Relaxed structures: CdGeO3

In CdGeO3, one Ge atom in 8 was replaced by Si, Ga or Sb. All runs used one cell of 40 atoms, in which the atoms and the lattice relaxed.

Si substituting for Ge in CdGeO3 (R-3c), 1 in 8, relaxed in r2SCAN (VASP):
{"group": "R-3", "cell": {"a": 10.497, "c": 12.864}, "sites": [["Cd", "6c", 0, 0, 0.252], ["Cd", "18f", 0.0037, 0.5024, 0.2496], ["Ge", "3a", 0, 0, 0], ["Ge", "9d", 0, 0.5, 0.5], ["Ge", "9e", 0, 0.5, 0], ["O", "18f", 0.0028, 0.7113, 0.7462], ["O", "18f", 0.0035, 0.7915, 0.2476], ["O", "18f", 0.0407, 0.874, 0.916], ["O", "18f", 0.044, 0.1606, 0.4193], ["Si", "3b", 0, 0, 0.5]]}

Si substituting for Ge in CdGeO3 (R-3c), 1 in 8, relaxed in PBEsol (VASP):
{"group": "R-3", "cell": {"a": 10.507, "c": 12.873}, "sites": [["Cd", "6c", 0, 0, 0.2524], ["Cd", "18f", 0.0036, 0.5024, 0.2495], ["Ge", "3a", 0, 0, 0], ["Ge", "9d", 0, 0.5, 0.5], ["Ge", "9e", 0, 0.5, 0], ["O", "18f", 0.0027, 0.7092, 0.7462], ["O", "18f", 0.0036, 0.7937, 0.2475], ["O", "18f", 0.0389, 0.8722, 0.916], ["O", "18f", 0.0416, 0.1603, 0.4192], ["Si", "3b", 0, 0, 0.5]]}

Ga substituting for Ge in CdGeO3 (R-3c), 1 in 8, relaxed in r2SCAN (VASP):
{"group": "R-3", "cell": {"a": 10.577, "c": 12.968}, "sites": [["Cd", "6c", 0, 0, 0.254], ["Cd", "18f", 0.0016, 0.5014, 0.2485], ["Ga", "3b", 0, 0, 0.5], ["Ge", "3a", 0, 0, 0], ["Ge", "9d", 0, 0.5, 0.5], ["Ge", "9e", 0, 0.5, 0], ["O", "18f", 0.0001, 0.2921, 0.2475], ["O", "18f", 0.0035, 0.2097, 0.7486], ["O", "18f", 0.0415, 0.8754, 0.9169], ["O", "18f", 0.0461, 0.1735, 0.4147]]}

Ga substituting for Ge in CdGeO3 (R-3c), 1 in 8, relaxed in PBEsol (VASP):
{"group": "R-3", "cell": {"a": 10.584, "c": 12.972}, "sites": [["Cd", "6c", 0, 0, 0.2545], ["Cd", "18f", 0.0016, 0.5015, 0.2484], ["Ga", "3b", 0, 0, 0.5], ["Ge", "3a", 0, 0, 0], ["Ge", "9d", 0, 0.5, 0.5], ["Ge", "9e", 0, 0.5, 0], ["O", "18f", 0.0004, 0.2943, 0.2472], ["O", "18f", 0.0038, 0.2079, 0.7483], ["O", "18f", 0.0396, 0.8734, 0.917], ["O", "18f", 0.0443, 0.1734, 0.4148]]}

Sb substituting for Ge in CdGeO3 (R-3c), 1 in 8, relaxed in r2SCAN (VASP):
{"group": "R-3", "cell": {"a": 10.659, "c": 13.1}, "sites": [["Cd", "6c", 0, 0, 0.2417], ["Cd", "18f", 0.0068, 0.5048, 0.7473], ["Ge", "3a", 0, 0, 0], ["Ge", "9d", 0, 0.5, 0.5], ["Ge", "9e", 0, 0.5, 0], ["O", "18f", 0.0035, 0.2939, 0.2459], ["O", "18f", 0.0036, 0.2089, 0.747], ["O", "18f", 0.0384, 0.1717, 0.4146], ["O", "18f", 0.0446, 0.878, 0.9174], ["Sb", "3b", 0, 0, 0.5]]}

Sb substituting for Ge in CdGeO3 (R-3c), 1 in 8, relaxed in PBEsol (VASP):
{"group": "R-3", "cell": {"a": 10.67, "c": 13.108}, "sites": [["Cd", "6c", 0, 0, 0.2408], ["Cd", "18f", 0.0062, 0.5047, 0.7467], ["Ge", "3a", 0, 0, 0], ["Ge", "9d", 0, 0.5, 0.5], ["Ge", "9e", 0, 0.5, 0], ["O", "18f", 0.003, 0.2954, 0.246], ["O", "18f", 0.0041, 0.2071, 0.7465], ["O", "18f", 0.0373, 0.1728, 0.4149], ["O", "18f", 0.0421, 0.8758, 0.9173], ["Sb", "3b", 0, 0, 0.5]]}
